PbRuO2S (P4/mmm)

This crystal was built from SrRuO2S (P4/mmm; itself made from SrRuO3 by substitution) by replacing Sr by Pb.

PBE: plane-wave DFT (VASP), gave the structure
MACE-MPA-0: machine-learned potential, relaxed for itself

Computing times, on virtual CPUs of a shared server
Method | k-points | One run
PBE (VASP) | 9×9×7 | 3.9 min on 2 CPUs
MACE-MPA-0 | n/a | under 1 s on 1 CPU
One run is the wall time to compute the 5-atom cell from scratch, at fixed geometry with those k-points, plus any analysis of its bands, orbitals and charges, which differs between methods.

A machine-learned potential finds that this structure, once disturbed, distorts and gains at least 79 meV per atom. The density of states is a broadened average over interpolated bands, and can be 20% or more from the value at the Fermi level itself. The formation energy's elemental references include the S8 molecule. Bulk PbRuO2S was computed with parallel spins. At its relaxed geometry under PBE, one antiparallel start ends within 15 meV per magnetic atom, so the true order is left open.

data_PbRuO2S
_symmetry_space_group_name_H-M 'P4/mmm'
_symmetry_Int_Tables_number 123
_cell_length_a 3.962
_cell_length_b 3.962
_cell_length_c 4.936
_cell_angle_alpha 90
_cell_angle_beta 90
_cell_angle_gamma 90
loop_
_atom_site_label
_atom_site_fract_x
_atom_site_fract_y
_atom_site_fract_z
O1 0 0.5 0
S1 0 0 0.5
Pb1 0.5 0.5 0.5
Ru1 0 0 0

Property | Method and value
Formation energy (eV/atom) | PBE gives −0.575, MACE-MPA-0 gives −0.593
Spin moment per atom (μB) | PBE gives 0.05
Volume per atom (Å³) | PBE gives 15.50, MACE-MPA-0 gives 16.02
Bulk modulus (GPa) | MACE-MPA-0 gives 99
Density of states at E_F (states/eV per atom) | PBE gives 0.71

It has no band gap in PBE, and the states at the Fermi level are mainly Ru d and O p. With 12×12×9 k-points in place of 9×9×7, PBE gives a spin moment per atom of 0.00 μB.

At 0 K, MACE-MPA-0 finds it unstable, with imaginary vibration at the zone centre (down to 201i cm⁻¹).